Relaxed structures: CB4Cl6O

Hydrostatic pressure was applied to CB4Cl6O. The atoms and the lattice relaxed at each pressure.

CB4Cl6O (R3m), relaxed in vdW-DF2 (VASP):
{"group": "R3m", "cell": {"a": 10.996, "c": 7.484}, "sites": [["B", "3a", 0, 0, 0.0001], ["B", "9b", 0.0863, 0.1726, 0.9315], ["C", "3a", 0, 0, 0.2026], ["Cl", "9b", 0.0198, 0.5099, 0.7533], ["Cl", "9b", 0.109, 0.2181, 0.7027], ["O", "3a", 0, 0, 0.3555]]}

CB4Cl6O (R3m), at 1.5 GPa, relaxed in r2SCAN+D3(BJ) (our DFT code):
{"group": "R3m", "cell": {"a": 10.519, "c": 7.207}, "sites": [["B", "3a", 0, 0, 0.9997], ["B", "9b", 0.0889, 0.1778, 0.9301], ["C", "3a", 0, 0, 0.207], ["Cl", "9b", 0.0118, 0.5059, 0.758], ["Cl", "9b", 0.1084, 0.5542, 0.3621], ["O", "3a", 0, 0, 0.3634]]}

CB4Cl6O (R3m), at 1.5 GPa, relaxed in vdW-DF2 (VASP):
{"group": "R3m", "cell": {"a": 10.668, "c": 7.262}, "sites": [["B", "3a", 0, 0, 0.9993], ["B", "9b", 0.0886, 0.1771, 0.9301], ["C", "3a", 0, 0, 0.2072], ["Cl", "9b", 0.0127, 0.5063, 0.7579], ["Cl", "9b", 0.1084, 0.5542, 0.3618], ["O", "3a", 0, 0, 0.3646]]}

CB4Cl6O (R3m), at 1.5 GPa, relaxed in r2SCAN+D3(BJ)-ATM (our DFT code):
{"group": "R3m", "cell": {"a": 10.536, "c": 7.22}, "sites": [["B", "3a", 0, 0, 0.9998], ["B", "9b", 0.0888, 0.1776, 0.9302], ["C", "3a", 0, 0, 0.2067], ["Cl", "9b", 0.0122, 0.5061, 0.7577], ["Cl", "9b", 0.1088, 0.5544, 0.3626], ["O", "3a", 0, 0, 0.3628]]}

CB4Cl6O (R3m), at 1.5 GPa, relaxed in HSE06+D3(BJ) (our DFT code):
{"group": "R3m", "cell": {"a": 10.545, "c": 7.198}, "sites": [["B", "3a", 0, 0, 0.9987], ["B", "9b", 0.0886, 0.1771, 0.93], ["C", "3a", 0, 0, 0.2068], ["Cl", "9b", 0.0136, 0.5068, 0.7581], ["Cl", "9b", 0.1082, 0.5541, 0.3628], ["O", "3a", 0, 0, 0.3624]]}

CB4Cl6O (R3m), at 3 GPa, relaxed in r2SCAN+D3(BJ) (our DFT code):
{"group": "R3m", "cell": {"a": 10.32, "c": 7.053}, "sites": [["B", "3a", 0, 0, 0.9985], ["B", "9b", 0.0903, 0.1806, 0.929], ["C", "3a", 0, 0, 0.2096], ["Cl", "9b", 0.0081, 0.504, 0.762], ["Cl", "9b", 0.1033, 0.5516, 0.3569], ["O", "3a", 0, 0, 0.3692]]}

CB4Cl6O (R3m), at 3 GPa, relaxed in rVV10 (our DFT code):
{"group": "R3m", "cell": {"a": 10.331, "c": 7.023}, "sites": [["B", "3a", 0, 0, 0.998], ["B", "9b", 0.0907, 0.1814, 0.9284], ["C", "3a", 0, 0, 0.2108], ["Cl", "9b", 0.0069, 0.5035, 0.7639], ["Cl", "9b", 0.1011, 0.5505, 0.3541], ["O", "3a", 0, 0, 0.3727]]}

CB4Cl6O (R3m), at 3 GPa, relaxed in vdW-DF2 (VASP):
{"group": "R3m", "cell": {"a": 10.479, "c": 7.114}, "sites": [["B", "3a", 0, 0, 0.9983], ["B", "9b", 0.0898, 0.1796, 0.929], ["C", "3a", 0, 0, 0.2098], ["Cl", "9b", 0.0093, 0.5047, 0.7616], ["Cl", "9b", 0.1038, 0.5519, 0.3568], ["O", "3a", 0, 0, 0.3703]]}

CB4Cl6O (R3m), at 3 GPa, relaxed in r2SCAN+D3(BJ)-ATM (our DFT code):
{"group": "R3m", "cell": {"a": 10.333, "c": 7.065}, "sites": [["B", "3a", 0, 0, 0.9986], ["B", "9b", 0.0902, 0.1804, 0.9291], ["C", "3a", 0, 0, 0.2094], ["Cl", "9b", 0.0083, 0.5042, 0.7617], ["Cl", "9b", 0.1037, 0.5518, 0.3573], ["O", "3a", 0, 0, 0.3688]]}

CB4Cl6O (R3m), at 3 GPa, relaxed in HSE06+D3(BJ) (our DFT code):
{"group": "R3m", "cell": {"a": 10.332, "c": 7.032}, "sites": [["B", "3a", 0, 0, 0.9973], ["B", "9b", 0.0901, 0.1802, 0.9287], ["C", "3a", 0, 0, 0.2096], ["Cl", "9b", 0.0096, 0.5048, 0.7625], ["Cl", "9b", 0.1025, 0.5513, 0.3571], ["O", "3a", 0, 0, 0.3687]]}

CB4Cl6O (R3m), at 3 GPa, relaxed in rev-vdW-DF2 (CP2K):
{"group": "R3m", "cell": {"a": 10.313, "c": 7.029}, "sites": [["B", "3a", 0, 0, 0.9975], ["B", "9b", 0.0907, 0.1814, 0.9286], ["C", "3a", 0, 0, 0.2092], ["Cl", "9b", 0.0072, 0.5036, 0.7643], ["Cl", "9b", 0.1007, 0.5504, 0.3544], ["O", "3a", 0, 0, 0.372]]}

CB4Cl6O (R3m), at 4.5 GPa, relaxed in r2SCAN+D3(BJ) (our DFT code):
{"group": "R3m", "cell": {"a": 10.185, "c": 6.929}, "sites": [["B", "3a", 0, 0, 0.997], ["B", "9b", 0.0913, 0.1825, 0.9279], ["C", "3a", 0, 0, 0.2113], ["Cl", "9b", 0.0062, 0.5031, 0.7657], ["Cl", "9b", 0.0989, 0.5494, 0.3527], ["O", "3a", 0, 0, 0.3736]]}

CB4Cl6O (R3m), at 4.5 GPa, relaxed in rVV10 (our DFT code):
{"group": "R3m", "cell": {"a": 10.213, "c": 6.894}, "sites": [["B", "3a", 0, 0, 0.9961], ["B", "9b", 0.0915, 0.1831, 0.9273], ["C", "3a", 0, 0, 0.2124], ["Cl", "9b", 0.0056, 0.5028, 0.7679], ["Cl", "9b", 0.0965, 0.5483, 0.3498], ["O", "3a", 0, 0, 0.3772]]}

CB4Cl6O (R3m), at 4.5 GPa, relaxed in vdW-DF2 (VASP):
{"group": "R3m", "cell": {"a": 10.346, "c": 6.993}, "sites": [["B", "3a", 0, 0, 0.997], ["B", "9b", 0.0907, 0.1814, 0.928], ["C", "3a", 0, 0, 0.2115], ["Cl", "9b", 0.0075, 0.5037, 0.765], ["Cl", "9b", 0.0998, 0.5499, 0.3528], ["O", "3a", 0, 0, 0.3746]]}

CB4Cl6O (R3m), at 4.5 GPa, relaxed in LDA (GPAW):
{"group": "R3m", "cell": {"a": 9.97, "c": 6.775}, "sites": [["B", "3a", 0, 0, 0.9964], ["B", "9b", 0.0924, 0.1849, 0.9269], ["C", "3a", 0, 0, 0.2126], ["Cl", "9b", 0.0028, 0.5014, 0.7694], ["Cl", "9b", 0.095, 0.5475, 0.3477], ["O", "3a", 0, 0, 0.3796]]}

CB4Cl6O (R3m), at 4.5 GPa, relaxed in r2SCAN+D3(BJ)-ATM (our DFT code):
{"group": "R3m", "cell": {"a": 10.196, "c": 6.941}, "sites": [["B", "3a", 0, 0, 0.9971], ["B", "9b", 0.0912, 0.1824, 0.928], ["C", "3a", 0, 0, 0.2111], ["Cl", "9b", 0.0063, 0.5032, 0.7653], ["Cl", "9b", 0.0993, 0.5496, 0.353], ["O", "3a", 0, 0, 0.3732]]}

CB4Cl6O (R3m), at 4.5 GPa, relaxed in HSE06+D3(BJ) (our DFT code):
{"group": "R3m", "cell": {"a": 10.19, "c": 6.897}, "sites": [["B", "3a", 0, 0, 0.9956], ["B", "9b", 0.0912, 0.1824, 0.9276], ["C", "3a", 0, 0, 0.2114], ["Cl", "9b", 0.0075, 0.5038, 0.7666], ["Cl", "9b", 0.0977, 0.5488, 0.3525], ["O", "3a", 0, 0, 0.3735]]}

CB4Cl6O (R3m), at 4.5 GPa, relaxed in rev-vdW-DF2 (CP2K):
{"group": "R3m", "cell": {"a": 10.185, "c": 6.904}, "sites": [["B", "3a", 0, 0, 0.9955], ["B", "9b", 0.0917, 0.1833, 0.9275], ["C", "3a", 0, 0, 0.2104], ["Cl", "9b", 0.0056, 0.5028, 0.7685], ["Cl", "9b", 0.096, 0.548, 0.3502], ["O", "3a", 0, 0, 0.376]]}
